Relaxed structures: NbN

In NbN, every Nb atom was replaced by V, Mo, Ta or W. Each began in the structure of NbN, and the atoms and the lattice relaxed within its symmetry.

MoN (P-6m2), held on the lattice of NbN, relaxed in PBE (VASP):
{"group": "P-6m2", "cell": {"a": 2.96, "c": 2.881}, "sites": [["Mo", "1d", "1/3", "2/3", 0.5], ["N", "1a", 0, 0, 0]]}
